Relaxed structures: MoSSe

In MoSSe, every Mo atom was replaced by Ti, Nb, W or Re. Each began in the structure of MoSSe, and the atoms and the lattice relaxed within its symmetry.

TiSSe (P3m1), relaxed in PBE+D3(BJ) (VASP):
{"group": "P3m1", "cell": {"a": 3.379, "c": 23.898}, "sites": [["S", "1a", 0, 0, 0.3098], ["S", "1a", 0, 0, 0.4336], ["S", "1a", 0, 0, 0.9414], ["S", "1b", "1/3", "2/3", 0.192], ["Se", "1a", 0, 0, 0.8117], ["Se", "1b", "1/3", "2/3", 0.0622], ["Se", "1b", "1/3", "2/3", 0.5527], ["Se", "1b", "1/3", "2/3", 0.6891], ["Ti", "1a", 0, 0, 0.1329], ["Ti", "1a", 0, 0, 0.6208], ["Ti", "1b", "1/3", "2/3", 0.3714], ["Ti", "1b", "1/3", "2/3", 0.8824]]}

NbSSe (P3m1), relaxed in PBE+D3(BJ) (VASP):
{"group": "P3m1", "cell": {"a": 3.361, "c": 24.493}, "sites": [["Nb", "1a", 0, 0, 0.1325], ["Nb", "1a", 0, 0, 0.621], ["Nb", "1b", "1/3", "2/3", 0.3708], ["Nb", "1b", "1/3", "2/3", 0.8818], ["S", "1a", 0, 0, 0.308], ["S", "1a", 0, 0, 0.4339], ["S", "1a", 0, 0, 0.9434], ["S", "1b", "1/3", "2/3", 0.1939], ["Se", "1a", 0, 0, 0.8111], ["Se", "1b", "1/3", "2/3", 0.0616], ["Se", "1b", "1/3", "2/3", 0.5513], ["Se", "1b", "1/3", "2/3", 0.6907]]}

TiSSe (P3m1), held on the lattice of MoSSe, relaxed in PBE+D3(BJ) (VASP):
{"group": "P3m1", "cell": {"a": 3.211, "c": 24.799}, "sites": [["S", "1a", 0, 0, 0.3091], ["S", "1a", 0, 0, 0.4323], ["S", "1a", 0, 0, 0.9425], ["S", "1b", "1/3", "2/3", 0.1927], ["Se", "1a", 0, 0, 0.8128], ["Se", "1b", "1/3", "2/3", 0.0628], ["Se", "1b", "1/3", "2/3", 0.5515], ["Se", "1b", "1/3", "2/3", 0.689], ["Ti", "1a", 0, 0, 0.1334], ["Ti", "1a", 0, 0, 0.6202], ["Ti", "1b", "1/3", "2/3", 0.3706], ["Ti", "1b", "1/3", "2/3", 0.8832]]}
